Relaxed structures: VSn2S6

Biaxial strain was applied to VSn2S6 in the (0001) plane. Positive strain is tensile. The atoms and the rest of the lattice relaxed, so that the only stress is the imposed one.

VSn2S6 (P-3m1), -2% biaxial strain in the (0001) plane, spin-polarized, relaxed in PBE+D3(BJ):
{"group": "P-3m1", "cell": {"a": 3.479, "c": 17.303}, "sites": [["S", "2d", "1/3", "2/3", 0.0769], ["S", "2d", "1/3", "2/3", 0.4151], ["S", "2d", "1/3", "2/3", 0.7635], ["Sn", "2c", 0, 0, 0.3257], ["V", "1a", 0, 0, 0]]}

VSn2S6 (P-3m1), -1% biaxial strain in the (0001) plane, spin-polarized, relaxed in PBE+D3(BJ):
{"group": "P-3m1", "cell": {"a": 3.514, "c": 17.169}, "sites": [["S", "2d", "1/3", "2/3", 0.0766], ["S", "2d", "1/3", "2/3", 0.4148], ["S", "2d", "1/3", "2/3", 0.7637], ["Sn", "2c", 0, 0, 0.3255], ["V", "1a", 0, 0, 0]]}

VSn2S6 (P-3m1), +1% biaxial strain in the (0001) plane, spin-polarized, relaxed in PBE+D3(BJ):
{"group": "P-3m1", "cell": {"a": 3.585, "c": 16.833}, "sites": [["S", "2d", "1/3", "2/3", 0.0758], ["S", "2d", "1/3", "2/3", 0.4143], ["S", "2d", "1/3", "2/3", 0.7649], ["Sn", "2c", 0, 0, 0.3247], ["V", "1a", 0, 0, 0]]}

VSn2S6 (P-3m1), +2% biaxial strain in the (0001) plane, spin-polarized, relaxed in PBE+D3(BJ):
{"group": "P-3m1", "cell": {"a": 3.621, "c": 16.657}, "sites": [["S", "2d", "1/3", "2/3", 0.0753], ["S", "2d", "1/3", "2/3", 0.4141], ["S", "2d", "1/3", "2/3", 0.7654], ["Sn", "2c", 0, 0, 0.3243], ["V", "1a", 0, 0, 0]]}

VSn2S6 (P-3m1), +2% biaxial strain in the (0001) plane, other dimensions held, spin-polarized, relaxed in PBE+D3(BJ):
{"group": "P-3m1", "cell": {"a": 3.621, "c": 17.008}, "sites": [["S", "2d", "1/3", "2/3", 0.0741], ["S", "2d", "1/3", "2/3", 0.4119], ["S", "2d", "1/3", "2/3", 0.7643], ["Sn", "2c", 0, 0, 0.3237], ["V", "1a", 0, 0, 0]]}
